Relaxed structures: ZrO2

Films of ZrO2 with (100) faces were cut to different thicknesses. Each has the bulk's composition, and bare surfaces. The in-plane lattice was held at the bulk's, and all atoms relaxed.

The (100) surface of ZrO2 (P42/nmc), 10.9 Å film, relaxed in PBE:
18
Lattice="3.621 0 0 0 5.2829 0 0 0 22.0569" pbc="T T F"
O 1.811 3.167 6.299
O 1.811 0.341 6.359
Zr 0 4.311 6.715
Zr 1.811 1.728 7.819
O 0 2.855 8.1
O 0 0.321 8.277
O 1.811 1.437 10.017
O 1.811 4.193 10.177
Zr 0 5.235 10.422
Zr 1.811 2.689 11.635
O 0 3.731 11.88
O 0 1.205 12.04
O 1.811 2.32 13.78
O 1.811 5.07 13.956
Zr 0 0.914 14.238
Zr 1.811 3.614 15.342
O 0 2.3 15.698
O 0 4.758 15.758

The (100) surface of ZrO2 (P42/nmc), 21.7 Å film, relaxed in PBE:
36
Lattice="3.621 0 0 0 5.2829 0 0 0 32.9252" pbc="T T F"
O 1.811 2.068 6.118
O 1.811 4.528 6.182
Zr 0 3.21 6.527
Zr 1.811 0.63 7.647
O 0 1.76 7.921
O 0 4.503 8.09
O 1.811 0.322 9.839
O 1.811 3.064 9.999
Zr 0 4.096 10.212
Zr 1.811 1.56 11.49
O 0 2.601 11.708
O 0 0.059 11.83
O 1.811 1.1 13.606
O 1.811 3.831 13.739
Zr 0 4.859 13.93
Zr 1.811 2.329 15.256
O 0 3.361 15.451
O 0 0.807 15.572
O 1.811 1.834 17.353
O 1.811 4.564 17.475
Zr 0 0.313 17.669
Zr 1.811 3.065 18.995
O 0 4.093 19.186
O 0 1.541 19.32
O 1.811 2.582 21.096
O 1.811 0.04 21.217
Zr 0 1.082 21.436
Zr 1.811 3.829 22.713
O 0 4.86 22.926
O 0 2.319 23.086
O 1.811 3.421 24.835
O 1.811 0.882 25.004
Zr 0 2.011 25.278
Zr 1.811 4.714 26.398
O 0 3.397 26.744
O 0 0.574 26.807
